Relaxed structures: Zr4AuIn3

One point defect at a time was put into Zr4AuIn3: In vacancy (site 1 of 2); Au-on-In antisite (site 1 of 2). The perfect cell has 32 atoms. Its lattice was held, and the atoms relaxed.

Zr4AuIn3 (P4/mmm), relaxed in r2SCAN:
{"group": "P4/mmm", "cell": {"a": 3.134, "c": 17.332}, "sites": [["Au", "1c", 0.5, 0.5, 0], ["In", "1d", 0.5, 0.5, 0.5], ["In", "2h", 0.5, 0.5, 0.2424], ["Zr", "2g", 0, 0, 0.1137], ["Zr", "2g", 0, 0, 0.371]]}

Zr4AuIn3 (P4/mmm), relaxed in PBEsol:
{"group": "P4/mmm", "cell": {"a": 3.102, "c": 17.153}, "sites": [["Au", "1c", 0.5, 0.5, 0], ["In", "1d", 0.5, 0.5, 0.5], ["In", "2h", 0.5, 0.5, 0.2427], ["Zr", "2g", 0, 0, 0.1138], ["Zr", "2g", 0, 0, 0.3711]]}

A neutral In vacancy (site 1 of 2) in Zr4AuIn3 (P4/mmm), 32-atom cell, relaxed in r2SCAN:
{"group": "I4/mmm", "cell": {"a": 6.269, "c": 34.665}, "sites": [["Au", "4d", 0, 0.5, 0.25], ["Au", "4e", 0, 0, 0.2498], ["In", "2a", 0, 0, 0], ["In", "4c", 0, 0.5, 0], ["In", "4e", 0, 0, 0.1277], ["In", "4e", 0, 0, 0.3728], ["In", "8g", 0, 0.5, 0.1274], ["Zr", "16m", 0.2497, 0.2497, 0.4374], ["Zr", "16m", 0.2499, 0.2499, 0.3076]]}

A neutral In vacancy (site 1 of 2) in Zr4AuIn3 (P4/mmm), 32-atom cell, relaxed in PBEsol:
{"group": "I4/mmm", "cell": {"a": 6.204, "c": 34.305}, "sites": [["Au", "4d", 0, 0.5, 0.25], ["Au", "4e", 0, 0, 0.2498], ["In", "2a", 0, 0, 0], ["In", "4c", 0, 0.5, 0], ["In", "4e", 0, 0, 0.1275], ["In", "4e", 0, 0, 0.3727], ["In", "8g", 0, 0.5, 0.1273], ["Zr", "16m", 0.2491, 0.2491, 0.4374], ["Zr", "16m", 0.2499, 0.2499, 0.3075]]}

A neutral Au-on-In antisite (site 1 of 2) in Zr4AuIn3 (P4/mmm), 32-atom cell, relaxed in r2SCAN:
{"group": "I4/mmm", "cell": {"a": 6.269, "c": 34.665}, "sites": [["Au", "2b", 0, 0, 0.5], ["Au", "4d", 0, 0.5, 0.25], ["Au", "4e", 0, 0, 0.2501], ["In", "2a", 0, 0, 0], ["In", "4c", 0, 0.5, 0], ["In", "4e", 0, 0, 0.1277], ["In", "4e", 0, 0, 0.3721], ["In", "8g", 0, 0.5, 0.128], ["Zr", "16m", 0.2484, 0.2484, 0.4369], ["Zr", "16m", 0.2499, 0.2499, 0.1927]]}

A neutral Au-on-In antisite (site 1 of 2) in Zr4AuIn3 (P4/mmm), 32-atom cell, relaxed in PBEsol:
{"group": "I4/mmm", "cell": {"a": 6.204, "c": 34.305}, "sites": [["Au", "2b", 0, 0, 0.5], ["Au", "4d", 0, 0.5, 0.25], ["Au", "4e", 0, 0, 0.2501], ["In", "2a", 0, 0, 0], ["In", "4c", 0, 0.5, 0], ["In", "4e", 0, 0, 0.1277], ["In", "4e", 0, 0, 0.3721], ["In", "8g", 0, 0.5, 0.128], ["Zr", "16m", 0.2484, 0.2484, 0.4368], ["Zr", "16m", 0.2498, 0.2498, 0.1928]]}

A neutral Au-on-In antisite (site 1 of 2) in Zr4AuIn3 (P4/mmm), 32-atom cell, relaxed in r2SCAN+SOC:
{"group": "I4/mmm", "cell": {"a": 6.272, "c": 34.573}, "sites": [["Au", "2b", 0, 0, 0.5], ["Au", "4d", 0, 0.5, 0.25], ["Au", "4e", 0, 0, 0.2501], ["In", "2a", 0, 0, 0], ["In", "4c", 0, 0.5, 0], ["In", "4e", 0, 0, 0.1278], ["In", "4e", 0, 0, 0.372], ["In", "8g", 0, 0.5, 0.1281], ["Zr", "16m", 0.2483, 0.2483, 0.437], ["Zr", "16m", 0.2499, 0.2499, 0.193]]}
